TiSb2P2 (Amm2)

TiSb2P2 was modelled from TiBi4 (Ibam) by replacing Bi by P, then replacing 50% of the P by Sb in an ordered pattern.

Our DFT code relaxed the cell in PBEsol, with our DFT code's soft PAW datasets, plane waves to 420 eV, Gaussian smearing of 0.1 eV. A copy was also relaxed with the hybrid HSE06 (our DFT code), the machine-learned potential SevenNet-0 and r2SCAN (our DFT code).

Computing times, on virtual CPUs of a shared AMD EPYC server
Method | k-points | One run
PBEsol (our DFT code) | 8×8×11 | 50 s on 1 CPU
r2SCAN (our DFT code) | 8×8×11 | 38 s on 1 CPU
rMS-RPBEl (VASP) | 8×8×11 | not given
HSE06 (our DFT code) | 7×7×9 | 61 s on 4 CPUs
SevenNet-0 | n/a | under 1 s on 1 CPU
One run is the wall time to compute the 5-atom cell from scratch, at fixed geometry with those k-points, plus any analysis of its bands, orbitals and charges, which differs between methods.

The formation energy's elemental references include orthorhombic P. HSE06 tends to make a metal's bands too wide and its moments too large, so a GGA is often nearer to measurement. The density of states is a broadened average over interpolated bands, and can be 20% or more from the value at the Fermi level itself.

Property | PBEsol | HSE06 | SevenNet-0 | r2SCAN
Formation energy (eV/atom) | −0.233 | −0.195 | −0.268 | −0.206
Volume per atom (Å³) | 20.89 | 21.09 | 21.00 | 21.57
Bulk modulus (GPa) | 78 | 81 | n/a | 77
Density of states within 0.4 eV of E_F (states/eV per atom) | 0.47 | 0.34 | n/a | 0.44
Shear modulus (GPa) | 36 | 31 | n/a | 29
Debye temperature from elasticity (K) | 307 | 285 | n/a | 278

It has no band gap in PBEsol, and the states at the Fermi level are mainly Ti d and Sb p. It has none in HSE06 either.

At 0 K, PBEsol finds no imaginary vibration at the zone centre, though SevenNet-0 finds it unstable, with imaginary vibration at the zone centre (down to 40i cm⁻¹).

The crystal is orthorhombic (Amm2). Its primitive cell in POSCAR format:
TiSb2P2
1.0
2.8139 -5.6038 0
2.8139 5.6038 0
0 0 3.3117
Ti Sb P
1 2 2
Direct
0.956 0.956 0.5
0.1358 0.4249 0
0.4249 0.1358 0
0.8639 0.6195 0
0.6195 0.8639 0